Relaxed structures: NbN

In NbN, every N atom was replaced by C, P or As. Each began in the structure of NbN, and the atoms and the lattice relaxed within its symmetry.

NbP (Fm-3m), unstable to distortion according to a learned potential, relaxed in LDA (ABINIT):
{"group": "Fm-3m", "cell": {"a": 4.993}, "sites": [["Nb", "4b", 0, 0, 0.5], ["P", "4a", 0, 0, 0]]}

NbAs (Fm-3m), unstable to distortion according to a learned potential, relaxed in LDA (ABINIT):
{"group": "Fm-3m", "cell": {"a": 5.178}, "sites": [["As", "4a", 0, 0, 0], ["Nb", "4b", 0, 0, 0.5]]}

NbC (Fm-3m), held on the lattice of NbN, relaxed in LDA (ABINIT):
{"group": "Fm-3m", "cell": {"a": 4.357}, "sites": [["C", "4a", 0, 0, 0], ["Nb", "4b", 0, 0, 0.5]]}
